Relaxed structures: Ni9Ge2As

One point defect at a time was put into Ni9Ge2As: Ge-on-Ni antisite (site 4 of 4); As vacancy. The perfect cell has 48 atoms. Its lattice was held, and the atoms relaxed.

A neutral Ge-on-Ni antisite (site 4 of 4) in Ni9Ge2As (P4/mmm), 48-atom cell, relaxed in r2SCAN:
48
Lattice="0 7.0747 0 -7.0747 0 0 3.5374 3.5374 10.6139" pbc="T T T"
Ni 0 0.106 0.022
Ni 0 3.431 0.022
Ni -3.537 3.565 0.007
As -5.317 5.306 0.004
As -1.758 5.306 0.004
Ni -3.537 7.047 0.007
Ni 0 5.306 1.74
Ni -3.537 1.769 1.763
Ge 0 1.769 1.825
Ni -5.311 3.484 1.782
Ni -1.764 3.484 1.782
Ni -3.537 5.306 1.785
Ni -5.311 7.128 1.782
Ni -1.764 7.128 1.782
Ni 0 3.498 3.536
Ni -3.537 3.562 3.534
Ge -5.323 5.306 3.541
Ge -1.751 5.306 3.541
Ni -3.537 7.05 3.534
Ni 0 7.114 3.536
Ge -5.176 1.769 3.673
Ge -1.899 1.769 3.673
Ni 0 1.769 5.305
Ni -1.766 3.553 5.311
Ni 1.766 3.553 5.311
Ni -3.537 5.306 5.301
Ni 0 5.306 5.297
Ni -1.766 7.06 5.311
Ni 1.766 7.06 5.311
Ni -3.537 8.843 5.388
Ge -1.784 5.306 7.042
Ge 1.784 5.306 7.042
Ni -3.537 3.536 7.088
Ni 0 3.525 7.069
Ni -3.537 7.076 7.088
Ni 0 7.087 7.069
Ge -1.754 8.843 7.077
Ge 1.754 8.843 7.077
Ni -1.773 3.52 8.834
Ni 1.773 3.52 8.834
Ni -3.537 5.306 8.807
Ni 0 5.306 8.753
Ni -1.773 7.092 8.834
Ni 1.773 7.092 8.834
Ni 0 8.843 8.841
Ni -3.537 8.843 8.886
As -1.648 5.306 10.46
As 1.648 5.306 10.46

A neutral Ge-on-Ni antisite (site 4 of 4) in Ni9Ge2As (P4/mmm), 48-atom cell, relaxed in PBEsol:
48
Lattice="0 7.0567 0 -7.0567 0 0 3.5284 3.5284 10.5856" pbc="T T T"
Ni 0 0.087 0.019
Ni 0 3.441 0.019
Ni -3.528 3.557 0.005
As -5.307 5.293 0.005
As -1.75 5.293 0.005
Ni -3.528 7.028 0.005
Ni 0 5.293 1.741
Ni -3.528 1.764 1.757
Ge 0 1.764 1.809
Ni -5.295 3.478 1.773
Ni -1.762 3.478 1.773
Ni -3.528 5.293 1.777
Ni -5.295 7.107 1.773
Ni -1.762 7.107 1.773
Ni 0 3.491 3.525
Ni -3.528 3.552 3.524
Ge -5.31 5.293 3.531
Ge -1.747 5.293 3.531
Ni -3.528 7.033 3.524
Ni 0 7.094 3.525
Ge -5.165 1.764 3.662
Ge -1.892 1.764 3.662
Ni 0 1.764 5.287
Ni -1.762 3.544 5.297
Ni 1.762 3.544 5.297
Ni -3.528 5.293 5.285
Ni 0 5.293 5.287
Ni -1.762 7.042 5.297
Ni 1.762 7.042 5.297
Ni -3.528 8.821 5.376
Ge -1.781 5.293 7.026
Ge 1.781 5.293 7.026
Ni -3.528 3.532 7.071
Ni 0 3.515 7.051
Ni -3.528 7.053 7.071
Ni 0 7.07 7.051
Ge -1.749 8.821 7.057
Ge 1.749 8.821 7.057
Ni 0 5.293 8.731
Ni -1.767 3.511 8.813
Ni 1.767 3.511 8.813
Ni -3.528 5.293 8.8
Ni -1.767 7.074 8.813
Ni 1.767 7.074 8.813
Ni 0 8.821 8.821
Ni -3.528 8.821 8.851
As -1.644 5.293 10.437
As 1.644 5.293 10.437

A neutral As vacancy in Ni9Ge2As (P4/mmm), 48-atom cell, relaxed in r2SCAN:
{"group": "I4/mmm", "cell": {"a": 7.075, "c": 21.228}, "sites": [["As", "2a", 0, 0, 0], ["As", "4c", 0, 0.5, 0], ["Ge", "4e", 0, 0, 0.1685], ["Ge", "4e", 0, 0, 0.3356], ["Ge", "8g", 0, 0.5, 0.1656], ["Ni", "8h", 0.2492, 0.2492, 0.5], ["Ni", "16m", 0.2497, 0.2497, 0.3337], ["Ni", "16n", 0, 0.248, 0.4185], ["Ni", "16n", 0, 0.249, 0.0839], ["Ni", "16n", 0, 0.2506, 0.2505]]}

A neutral As vacancy in Ni9Ge2As (P4/mmm), 48-atom cell, relaxed in PBEsol:
{"group": "I4/mmm", "cell": {"a": 7.057, "c": 21.171}, "sites": [["As", "2a", 0, 0, 0], ["As", "4c", 0, 0.5, 0], ["Ge", "4e", 0, 0, 0.1684], ["Ge", "4e", 0, 0, 0.3353], ["Ge", "8g", 0, 0.5, 0.1654], ["Ni", "8h", 0.2488, 0.2488, 0.5], ["Ni", "16m", 0.2497, 0.2497, 0.3338], ["Ni", "16n", 0, 0.2477, 0.4186], ["Ni", "16n", 0, 0.2489, 0.0836], ["Ni", "16n", 0, 0.2508, 0.2505]]}
